Computed properties of LaTlO3 (Pm-3m)

LaTlO3 was derived from YAlO3 (Pm-3m; itself made from LaAlO3 by substitution) by replacing Y by La, then replacing Al by Tl.

VASP relaxed the cell in PBE, with PBE PAW potentials (O, La, Tl_d), a 520 eV cutoff, Gaussian smearing of 0.1 eV. A copy was also relaxed with the machine-learned potential PET-OMat-S.

Computing times, on virtual CPUs of a shared server
Method | k-points | One run
PBE (VASP) | 10×10×10 | 48 s on 1 CPU
revTPSS (VASP) | 10×10×10 | 4.6 min on 1 CPU
PET-OMat-S | n/a | under 1 s on 1 CPU
One run is the wall time to compute the 5-atom cell from scratch, at fixed geometry with those k-points, plus any analysis of its bands, orbitals and charges, which differs between methods.

A machine-learned potential finds that this structure, once disturbed, distorts and gains at least 493 meV per atom. The density of states is a broadened average over interpolated bands, and can be 20% or more from the value at the Fermi level itself. The orbitals' densities at the program's own Fermi level add up to more than the PBE density of states. Two such values in three are over 10% too low, and some by half.

Cubic, Pm-3m (No. 221), with a = 4.308 Å
O 3d (0, 0, 1/2)
Tl 1a (0, 0, 0)
La 1b (1/2, 1/2, 1/2)

Property | Method and value
Formation energy (eV/atom) | PBE gives −1.536
Volume per atom (Å³) | PBE gives 15.99, PET-OMat-S gives 15.93
Bulk modulus (GPa) | PBE gives 126, PET-OMat-S gives 127
Density of states at E_F (states/eV per atom) | PBE gives 0.04
Shear modulus (GPa) | PBE gives 36, PET-OMat-S gives 39
Debye temperature from elasticity (K) | PBE gives 282, PET-OMat-S gives 290
Highest phonon at Γ (cm⁻¹) | PBE gives 635, PET-OMat-S gives 641

It has no band gap in PBE, and the states at the Fermi level are mainly O p and Tl d.

At 0 K, PBE finds it unstable, with imaginary vibration at the zone centre (down to 223i cm⁻¹).